Trigonal SnCl2O3S2 from first principles

This crystal was modelled from CF2O3S2 (P3121) by replacing C by Sn, then replacing F by Cl.

r2SCAN+D3(BJ): meta-GGA DFT (VASP), gave the structure
HSE06+D3(BJ): hybrid DFT (VASP), at the r2SCAN+D3(BJ) geometry
rev-vdW-DF2: plane-wave DFT (VASP), relaxed for itself
TM: meta-GGA DFT (VASP), at the r2SCAN+D3(BJ) geometry

Computing times, on virtual CPUs of a shared Intel Xeon server
Method | k-points | One run
r2SCAN+D3(BJ) (VASP) | 4×4×2 | not given
r2SCAN+D3(BJ) (GPAW) | 4×4×2 | 35 min on 8 CPUs
rev-vdW-DF2 (VASP) | 4×4×2 | not given
TM (VASP) | 4×4×2 | not given
HSE06+D3(BJ) (VASP) | 2×2×1 | not given
One run is the wall time to compute the 24-atom cell from scratch, at fixed geometry with those k-points, plus any analysis of its bands, orbitals and charges, which differs between methods.

A machine-learned potential finds that this structure, once disturbed, distorts and gains at least 7 meV per atom. The formation energy's elemental references include the S8 molecule. TM is Tao and Mo's meta-GGA, which comes from an expansion of the density matrix. TM typically makes a semiconductor's gap 1.0 eV too narrow.

Trigonal, P3121 (No. 152), with a = 6.604 Å, c = 12.430 Å
Sn 3a (0.3986, 0, 1/3)
O 3a (0.1399, 0.1399, 0), 6c (0.3823, 0.1248, 0.1562)
Cl 6c (0.0678, 0.6419, 0.2921)
S 6c (0.2663, 0.2591, 0.1179)

Sn has 2 Cl at 2.34, 2 O at 2.37 and 2 S at 2.67 Å.

Property | r2SCAN+D3(BJ) | HSE06+D3(BJ) | rev-vdW-DF2 | TM
Band gap (eV) | 0.90 | 1.58 | 0.45 | 0.81
Formation energy (eV/atom) | −0.875 | n/a | −0.880 | n/a
Volume per atom (Å³) | 19.56 | n/a | 20.01 | n/a
Harmonic-mean electron mass (m_e) | 1.016 | n/a | n/a | 1.042
Harmonic-mean hole mass (m_e) | 1.15 | n/a | n/a | 1.17

In r2SCAN+D3(BJ) the gap is indirect; the valence edge is mainly S p and O p. Local-orbital LDA in the program SIESTA disagrees on the volume per atom, giving 17.20 Å³.